Computed properties of CsBaCO3F (P-6m2)

This crystal was built from CsSrCO3F (P-6m2) by replacing Sr by Ba.

How was it computed?
r2SCAN: meta-GGA DFT (our DFT code), gave the structure
HSE06: hybrid DFT (VASP), at the r2SCAN geometry
PBEsol: plane-wave DFT (our DFT code), relaxed for itself
SevenNet-l3i5: machine-learned potential, relaxed for itself

Computing times, on virtual CPUs of a shared AMD EPYC server
Method | k-points | One run
r2SCAN (our DFT code) | 6×6×6 | 34 s on 1 CPU
PBEsol (our DFT code) | 6×6×6 | 25 s on 1 CPU
SCAN+rVV10 (VASP) | 6×6×6 | not given
r2SCAN+D4 (our DFT code) | 6×6×6 | 18 s on 1 CPU
HSE06 (VASP) | 3×3×3 | not given
PBE0 (our DFT code) | 3×3×3 | 31 s on 1 CPU
HSE06+BSE (VASP) | 6×6×6 | not given
SevenNet-l3i5 | n/a | under 1 s on 1 CPU
One run is the wall time to compute the 7-atom cell from scratch, at fixed geometry with those k-points, plus any analysis of its bands, orbitals and charges, which differs between methods. The time of a method with +BSE in its name includes its semilocal bands and screening, but not the run whose gap it borrows.

The formation energy's elemental references include diamond-cubic C.

Where are the atoms?
data_CsBaCO3F
_symmetry_space_group_name_H-M 'P-6m2'
_symmetry_Int_Tables_number 187
_cell_length_a 5.578
_cell_length_b 5.578
_cell_length_c 5.147
_cell_angle_alpha 90
_cell_angle_beta 90
_cell_angle_gamma 120
loop_
_atom_site_label
_atom_site_fract_x
_atom_site_fract_y
_atom_site_fract_z
C1 0.3333 0.6667 0.5
O1 0.0659 0.533 0.5
F1 0 0 0
Ba1 0 0 0.5
Cs1 0.6667 0.3333 0

Ba has 2 F at 2.57 and 6 O at 2.81 Å; C has 3 O at 1.29 Å.

What does the calculation predict?
Band gap (eV): r2SCAN gives 4.76, HSE06 gives 5.92, PBEsol gives 4.31
Formation energy (eV/atom): r2SCAN gives −2.596, PBEsol gives −2.467, SevenNet-l3i5 gives −2.427
Volume per atom (Å³): r2SCAN gives 19.82, PBEsol gives 19.33, SevenNet-l3i5 gives 20.66
Mean static permittivity: r2SCAN gives 8.1, PBEsol gives 9.3
Bulk modulus (GPa): PBEsol gives 41, SevenNet-l3i5 gives 35
Harmonic-mean electron mass (m_e): r2SCAN gives 0.544, PBEsol gives 0.524

In r2SCAN the gap is direct; the valence edge is mainly O p. Excitons were added by the Bethe-Salpeter equation (HSE06+BSE, in VASP), on PBEsol bands moved rigidly to the gap of HSE06. In tests, such excitons' binding energies lay up to 35% above those of published calculations. The ions are held still. In a polar crystal their screening weakens the real binding, at times severalfold if it is well under 1 eV. The equation's k-mesh and limited bands can put its refractive index 5% off, or 10% near the absorption edge. HSE06's gap is often 1 to 3 eV too narrow in a wide-gap crystal, and about 1 eV in a thin film, which puts the excitons too low by as much, and an index up to 15% too high. In HSE06+BSE, the lowest direct exciton's binding energy is 1.92 eV and the mean refractive index at 589 nm is 1.66. The binding energy counts from the smallest direct gap, and that exciton is dark or weak. The cohesive energies that follow leave out zero-point motion and spin-orbit coupling. Auxiliary-field quantum Monte Carlo (AFQMC, in our DFT code with VASP) gives a cohesive energy of 5.34 ± 0.08 eV/atom at the r2SCAN geometry, while PBEsol gives 5.70, r2SCAN gives 5.38, Hartree-Fock gives 3.57 and the RPA on Hartree-Fock's orbitals gives 5.00.

What is known of its stability?
At 0 K, r2SCAN finds no imaginary vibration at the zone centre.